Trigonal Mg2CdZnTe4 from first principles

The starting structure is that of CdTe (P6_3mc), with 1/2 of the Cd replaced by Mg and 1/4 of the Cd replaced by Zn in one ordered arrangement.

Method
Structure relaxed by PBE in the program Quantum ESPRESSO. Also run on that structure: the hybrid HSE06@PBE (GPAW) and r2SCAN+D3(BJ) (GPAW). Relaxed separately: the machine-learned potential PET-MAD-S 1.6.

Computing times, on virtual CPUs of a shared server
Method | k-points | One run
PBE (Quantum ESPRESSO) | 7×7×2 | not given
r2SCAN+D3(BJ) (GPAW) | 7×7×2 | 6 min on 2 CPUs
HSE06@PBE (GPAW) | 4×4×1 | 1.9 min on 2 CPUs
PET-MAD-S 1.6 | n/a | under 1 s on 1 CPU
One run is the wall time to compute the 8-atom cell from scratch, at fixed geometry with those k-points, plus any analysis of its bands, orbitals and charges, which differs between methods.

Spin-orbit coupling is left out of the properties listed below, though the crystal holds Te.

Structure
The crystal is trigonal (P3m1). Its primitive cell in extended XYZ format, in Å:
8
Lattice="2.2765 -3.943 0 -4.553 0 0 0 0 -14.9923" pbc="T T T"
Mg 0 -2.629 -0.032
Mg 0 0 -3.818
Zn 0 -2.629 -7.468
Cd 0 0 -11.141
Te 0 -2.629 -12.206
Te 0 0 -8.281
Te 0 -2.629 -4.778
Te 0 0 -1.001

Mg has 4 Te at 2.80 to 2.82 Å; Zn has 4 Te at 2.69 to 2.75 Å; Cd has 4 Te at 2.84 to 2.86 Å.

Properties
Property | Method and value
Band gap (eV) | PBE gives 1.11, HSE06@PBE gives 1.83, r2SCAN+D3(BJ) gives 1.61
Formation energy (eV/atom) | PBE gives −0.661, PET-MAD-S 1.6 gives −0.821
Volume per atom (Å³) | PBE gives 33.64, PET-MAD-S 1.6 gives 32.76
Bulk modulus (GPa) | PET-MAD-S 1.6 gives 38
Harmonic-mean electron mass (m_e) | PBE gives 0.126, r2SCAN+D3(BJ) gives 0.163
Harmonic-mean hole mass (m_e) | PBE gives 0.30, r2SCAN+D3(BJ) gives 0.36

In PBE the gap is direct; the valence edge is mainly Te p; the conduction edge is mainly Zn s and Te s.

Stability
At 0 K, PET-MAD-S 1.6 finds no imaginary vibration in a supercell of 32 atoms.